Relaxed structures: Au4SnSb

In Au4SnSb, every Au atom was replaced by Cu or Ag. Each began in the structure of Au4SnSb, and the atoms and the lattice relaxed within its symmetry.

Au4SnSb (C2/m), relaxed in r2SCAN (our DFT code):
{"group": "C2/m", "cell": {"a": 9.038, "b": 4.879, "c": 6.509, "beta": 117.51}, "sites": [["Au", "4i", 0.1651, 0.5, 0.9936], ["Au", "4i", 0.1695, 0, 0.5043], ["Sb", "2d", 0, 0.5, 0.5], ["Sn", "2a", 0, 0, 0]]}

Au4SnSb (C2/m), relaxed in OFR2 (VASP):
{"group": "C2/m", "cell": {"a": 8.977, "b": 4.856, "c": 6.459, "beta": 117.99}, "sites": [["Au", "4i", 0.1657, 0.5, 0.9955], ["Au", "4i", 0.1697, 0, 0.5049], ["Sb", "2d", 0, 0.5, 0.5], ["Sn", "2a", 0, 0, 0]]}

Au4SnSb (C2/m), relaxed in HSE06 (our DFT code):
{"group": "C2/m", "cell": {"a": 8.637, "b": 5.034, "c": 6.821, "beta": 120.93}, "sites": [["Au", "4i", 0.1613, 0.5, 0.9884], ["Au", "4i", 0.1709, 0, 0.5115], ["Sb", "2d", 0, 0.5, 0.5], ["Sn", "2a", 0, 0, 0]]}

Ag4SnSb (C2/m), unstable to distortion according to a learned potential, relaxed in r2SCAN (our DFT code):
{"group": "C2/m", "cell": {"a": 9.315, "b": 3.364, "c": 8.985, "beta": 118.15}, "sites": [["Ag", "4i", 0.1576, 0.5, 0.8532], ["Ag", "4i", 0.1993, 0.5, 0.3255], ["Sb", "2d", 0, 0.5, 0.5], ["Sn", "2a", 0, 0, 0]]}

Ag4SnSb (C2/m), unstable to distortion according to a learned potential, relaxed in OFR2 (VASP):
{"group": "C2/m", "cell": {"a": 9.225, "b": 3.334, "c": 8.888, "beta": 118.07}, "sites": [["Ag", "4i", 0.1578, 0.5, 0.8532], ["Ag", "4i", 0.1996, 0.5, 0.3261], ["Sb", "2d", 0, 0.5, 0.5], ["Sn", "2a", 0, 0, 0]]}

Ag4SnSb (C2/m), unstable to distortion according to a learned potential, relaxed in HSE06 (our DFT code):
{"group": "C2/m", "cell": {"a": 9.416, "b": 3.296, "c": 9.116, "beta": 118.3}, "sites": [["Ag", "4i", 0.1582, 0.5, 0.8521], ["Ag", "4i", 0.1976, 0.5, 0.3278], ["Sb", "2d", 0, 0.5, 0.5], ["Sn", "2a", 0, 0, 0]]}

Cu4SnSb (C2/m), held on the lattice of Au4SnSb, relaxed in PBEsol (our DFT code):
{"group": "C2/m", "cell": {"a": 8.839, "b": 4.9, "c": 6.571, "beta": 119.84}, "sites": [["Cu", "4i", 0.1697, 0.5, 0.9723], ["Cu", "4i", 0.2446, 0, 0.5996], ["Sb", "2d", 0, 0.5, 0.5], ["Sn", "2a", 0, 0, 0]]}

Cu4SnSb (C2/m), held on the lattice of Au4SnSb, relaxed in r2SCAN (our DFT code):
{"group": "C2/m", "cell": {"a": 9.039, "b": 4.879, "c": 6.512, "beta": 117.56}, "sites": [["Cu", "4i", 0.1861, 0.5, 0.9626], ["Cu", "4i", 0.2492, 0.5, 0.3872], ["Sb", "2d", 0, 0.5, 0.5], ["Sn", "2a", 0, 0, 0]]}

Cu4SnSb (C2/m), held on the lattice of Au4SnSb, relaxed in HSE06 (our DFT code):
{"group": "C2/m", "cell": {"a": 8.637, "b": 5.03, "c": 6.821, "beta": 120.85}, "sites": [["Cu", "4i", 0.1331, 0.5, 0.9485], ["Cu", "4i", 0.2466, 0, 0.6163], ["Sb", "2d", 0, 0.5, 0.5], ["Sn", "2a", 0, 0, 0]]}
